Crystal record: BaSrMgIn (F-43m)

The starting structure is a calculated one from the Alexandria database (agm001399446).

How was it computed?
Structure relaxed by r2SCAN in our DFT code. Also run on that structure: the hybrid HSE06 (our DFT code). Relaxed separately: PBEsol (our DFT code) and the machine-learned potential MACE-MPA-0.

Computing times, on virtual CPUs of a shared AMD EPYC server
Method | k-points | One run
r2SCAN (our DFT code) | 8×8×8 | 43 s on 1 CPU
r2SCAN (VASP) | 8×8×8 | not given
PBEsol (our DFT code) | 8×8×8 | 23 s on 1 CPU
r2SCAN+D3(BJ) (our DFT code) | 8×8×8 | 20 s on 1 CPU
HSE06 (our DFT code) | 8×8×8 | 47 s on 6 CPUs
MACE-MPA-0 | n/a | under 1 s on 1 CPU
One run is the wall time to compute the 4-atom cell from scratch, at fixed geometry with those k-points, plus any analysis of its bands, orbitals and charges, which differs between methods.

The Fermi velocity is from interpolated bands, which at times puts it 10 to 20% too low. HSE06 tends to make a metal's bands too wide and its moments too large, so a GGA is often nearer to measurement. The density of states is a broadened average over interpolated bands, and can be 20% or more from the value at the Fermi level itself.

Where are the atoms?
The crystal is cubic (F-43m). Its primitive cell in extended XYZ format, in Å:
4
Lattice="0 4.2058 4.2058 4.2058 0 4.2058 4.2058 4.2058 0" pbc="T T T"
Mg 6.309 6.309 6.309
Sr 4.206 4.206 4.206
In 2.103 2.103 2.103
Ba 0 0 0

What does the calculation predict?
Property | r2SCAN | HSE06 | PBEsol | MACE-MPA-0
Formation energy (eV/atom) | −0.310 | n/a | −0.272 | −0.252
Volume per atom (Å³) | 37.20 | n/a | 35.18 | 36.91
Bulk modulus (GPa) | n/a | n/a | 24 | 25
Density of states at E_F (states/eV per atom) | 0.78 | 0.70 | 0.86 | n/a
Shear modulus (GPa) | n/a | n/a | 15 | 17
Debye temperature from elasticity (K) | n/a | n/a | 187 | 204
Highest phonon at Γ (cm⁻¹) | n/a | n/a | 152 | 143
Mean Fermi velocity (10⁵ m/s) | 4.1 | 4.7 | 3.6 | n/a

It has no band gap in r2SCAN. It has none in HSE06 either.

What is known of its stability?
At 0 K, PBEsol finds no imaginary vibration at the zone centre.